Relaxed structures: TiTe2

A uniaxial stress strained TiTe2 along [11-20]. Positive strain is tensile. The atoms and the rest of the lattice relaxed, so that the only stress is the imposed one.

TiTe2 (P-3m1), relaxed in LDA (GPAW):
{"group": "P-3m1", "cell": {"a": 3.659, "c": 6.301}, "sites": [["Te", "2d", "1/3", "2/3", 0.2708], ["Ti", "1a", 0, 0, 0]]}

TiTe2 (P-3m1), -1% uniaxial strain along [11-20], relaxed in r2SCAN+D3(BJ) (our DFT code):
{"group": "C2/m", "cell": {"a": 6.556, "b": 3.739, "c": 6.579, "beta": 90.26}, "sites": [["Te", "4i", 0.1665, 0.5, 0.7416], ["Ti", "2a", 0, 0, 0]]}

TiTe2 (P-3m1), -1% uniaxial strain along [11-20], relaxed in rVV10 (our DFT code):
{"group": "C2/m", "cell": {"a": 6.643, "b": 3.788, "c": 6.637, "beta": 90.26}, "sites": [["Te", "4i", 0.1665, 0.5, 0.7397], ["Ti", "2a", 0, 0, 0]]}

TiTe2 (P-3m1), -1% uniaxial strain along [11-20], relaxed in HSE06+D3(BJ) (our DFT code):
{"group": "C2/m", "cell": {"a": 6.393, "b": 3.645, "c": 6.261, "beta": 90.24}, "sites": [["Te", "4i", 0.1667, 0.5, 0.7284], ["Ti", "2a", 0, 0, 0]]}

TiTe2 (P-3m1), -1% uniaxial strain along [11-20], relaxed in vdW-DF2 (SIESTA):
{"group": "C2/m", "cell": {"a": 6.879, "b": 3.925, "c": 6.929, "beta": 90.27}, "sites": [["Te", "4i", 0.1663, 0.5, 0.7513], ["Ti", "2a", 0, 0, 0]]}

TiTe2 (P-3m1), -0.5% uniaxial strain along [11-20], relaxed in r2SCAN+D3(BJ) (our DFT code):
{"group": "C2/m", "cell": {"a": 6.548, "b": 3.758, "c": 6.568, "beta": 90.13}, "sites": [["Te", "4i", 0.1666, 0.5, 0.7417], ["Ti", "2a", 0, 0, 0]]}

TiTe2 (P-3m1), -0.5% uniaxial strain along [11-20], relaxed in rVV10 (our DFT code):
{"group": "C2/m", "cell": {"a": 6.635, "b": 3.808, "c": 6.626, "beta": 90.13}, "sites": [["Te", "4i", 0.1666, 0.5, 0.7398], ["Ti", "2a", 0, 0, 0]]}

TiTe2 (P-3m1), -0.5% uniaxial strain along [11-20], relaxed in HSE06+D3(BJ) (our DFT code):
{"group": "C2/m", "cell": {"a": 6.385, "b": 3.663, "c": 6.252, "beta": 90.18}, "sites": [["Te", "4i", 0.1664, 0.5, 0.7286], ["Ti", "2a", 0, 0, 0]]}

TiTe2 (P-3m1), -0.5% uniaxial strain along [11-20], relaxed in vdW-DF2 (SIESTA):
{"group": "C2/m", "cell": {"a": 6.872, "b": 3.945, "c": 6.919, "beta": 90.14}, "sites": [["Te", "4i", 0.1665, 0.5, 0.7514], ["Ti", "2a", 0, 0, 0]]}

TiTe2 (P-3m1), +0.5% uniaxial strain along [11-20], relaxed in r2SCAN+D3(BJ) (our DFT code):
{"group": "C2/m", "cell": {"a": 6.534, "b": 3.795, "c": 6.547, "beta": 90.12}, "sites": [["Te", "4i", 0.1667, 0.5, 0.2581], ["Ti", "2a", 0, 0, 0]]}

TiTe2 (P-3m1), +0.5% uniaxial strain along [11-20], relaxed in rVV10 (our DFT code):
{"group": "C2/m", "cell": {"a": 6.62, "b": 3.846, "c": 6.605, "beta": 90.13}, "sites": [["Te", "4i", 0.1668, 0.5, 0.26], ["Ti", "2a", 0, 0, 0]]}

TiTe2 (P-3m1), +0.5% uniaxial strain along [11-20], relaxed in HSE06+D3(BJ) (our DFT code):
{"group": "C2/m", "cell": {"a": 6.369, "b": 3.7, "c": 6.24, "beta": 90.08}, "sites": [["Te", "4i", 0.1665, 0.5, 0.271], ["Ti", "2a", 0, 0, 0]]}

TiTe2 (P-3m1), +0.5% uniaxial strain along [11-20], relaxed in vdW-DF2 (SIESTA):
{"group": "C2/m", "cell": {"a": 6.859, "b": 3.984, "c": 6.885, "beta": 90.14}, "sites": [["Te", "4i", 0.1668, 0.5, 0.2489], ["Ti", "2a", 0, 0, 0]]}

TiTe2 (P-3m1), +1% uniaxial strain along [11-20], relaxed in r2SCAN+D3(BJ) (our DFT code):
{"group": "C2/m", "cell": {"a": 6.528, "b": 3.814, "c": 6.537, "beta": 90.25}, "sites": [["Te", "4i", 0.1668, 0.5, 0.258], ["Ti", "2a", 0, 0, 0]]}

TiTe2 (P-3m1), +1% uniaxial strain along [11-20], relaxed in rVV10 (our DFT code):
{"group": "C2/m", "cell": {"a": 6.613, "b": 3.865, "c": 6.595, "beta": 90.26}, "sites": [["Te", "4i", 0.1668, 0.5, 0.26], ["Ti", "2a", 0, 0, 0]]}

TiTe2 (P-3m1), +1% uniaxial strain along [11-20], relaxed in LDA (GPAW):
{"group": "C2/m", "cell": {"a": 6.321, "b": 3.695, "c": 6.286, "beta": 90.25}, "sites": [["Te", "4i", 0.1667, 0.5, 0.2705], ["Ti", "2a", 0, 0, 0]]}

TiTe2 (P-3m1), +1% uniaxial strain along [11-20], relaxed in HSE06+D3(BJ) (our DFT code):
{"group": "C2/m", "cell": {"a": 6.362, "b": 3.719, "c": 6.234, "beta": 90.22}, "sites": [["Te", "4i", 0.1666, 0.5, 0.2708], ["Ti", "2a", 0, 0, 0]]}

TiTe2 (P-3m1), +1% uniaxial strain along [11-20], relaxed in vdW-DF2 (SIESTA):
{"group": "C2/m", "cell": {"a": 6.852, "b": 4.004, "c": 6.872, "beta": 90.27}, "sites": [["Te", "4i", 0.1668, 0.5, 0.2487], ["Ti", "2a", 0, 0, 0]]}

TiTe2 (P-3m1), +1% uniaxial strain along [11-20], other dimensions held, relaxed in r2SCAN+D3(BJ) (our DFT code):
{"group": "C2/m", "cell": {"a": 6.541, "b": 3.814, "c": 6.558, "beta": 90.0}, "sites": [["Te", "4i", 0.1659, 0.5, 0.7428], ["Ti", "2a", 0, 0, 0]]}

TiTe2 (P-3m1), +1% uniaxial strain along [11-20], other dimensions held, relaxed in rVV10 (our DFT code):
{"group": "C2/m", "cell": {"a": 6.628, "b": 3.865, "c": 6.616, "beta": 90.0}, "sites": [["Te", "4i", 0.166, 0.5, 0.7409], ["Ti", "2a", 0, 0, 0]]}

TiTe2 (P-3m1), +1% uniaxial strain along [11-20], other dimensions held, relaxed in HSE06+D3(BJ) (our DFT code):
{"group": "C2/m", "cell": {"a": 6.377, "b": 3.719, "c": 6.247, "beta": 90.0}, "sites": [["Te", "4i", 0.166, 0.5, 0.7298], ["Ti", "2a", 0, 0, 0]]}

TiTe2 (P-3m1), +1% uniaxial strain along [11-20], other dimensions held, relaxed in vdW-DF2 (SIESTA):
{"group": "C2/m", "cell": {"a": 6.867, "b": 4.004, "c": 6.895, "beta": 90.0}, "sites": [["Te", "4i", 0.1658, 0.5, 0.7522], ["Ti", "2a", 0, 0, 0]]}
